Crystal record: ScInO3 (Cm)

This crystal was derived from ScAlO3 (Cm; itself made from Al2O3 by substitution) by replacing Al by In.

The geometry is from PBEsol (VASP, 520 eV cutoff) under symmetry constraints. Single-point runs followed with r2SCAN (VASP). Values from the machine-learned potential MACE-MPA-0 follow a separate relaxation.

Computing times, on virtual CPUs of a shared server
Method | k-points | One run
PBEsol (VASP) | 9×5×9 | 3.1 min on 4 CPUs
r2SCAN (VASP) | 9×5×9 | 5.4 min on 8 CPUs
MACE-MPA-0 | n/a | under 1 s on 1 CPU
One run is the wall time to compute the 10-atom cell from scratch, at fixed geometry with those k-points, plus any analysis of its bands, orbitals and charges, which differs between methods.

The crystal is monoclinic (Cm). Its primitive cell in extended XYZ format, in Å:
10
Lattice="0 3.2171 0 -6.7881 0 0.0414 1.7882 -1.6086 5.7456" pbc="T T T"
O -0.243 0 2.366
O -4.767 1.609 3.341
O 0.335 0 5.474
O -5.299 1.609 0.434
O -1.998 1.609 3.924
O -2.998 0 1.808
In 0.081 1.609 4.189
In -3.357 0 4.098
Sc -5.076 0 1.593
Sc -1.678 1.609 1.707

Sc has 6 O at 1.99 to 2.40 Å; In has 6 O at 2.07 to 2.45 Å.

At 0 K, MACE-MPA-0 finds no imaginary vibration in a supercell of 20 atoms.

Property | PBEsol | MACE-MPA-0 | r2SCAN
Band gap (eV) | 2.64 | n/a | 3.32
Formation energy (eV/atom) | −2.575 | −2.637 | n/a
Volume per atom (Å³) | 12.57 | 13.01 | n/a
Bulk modulus (GPa) | n/a | 139 | n/a
Harmonic-mean electron mass (m_e) | 0.376 | n/a | 0.401
Harmonic-mean hole mass (m_e) | 2.98 | n/a | 2.98

In PBEsol the gap is indirect; the valence edge is mainly O p; the conduction edge is mainly In s and O s.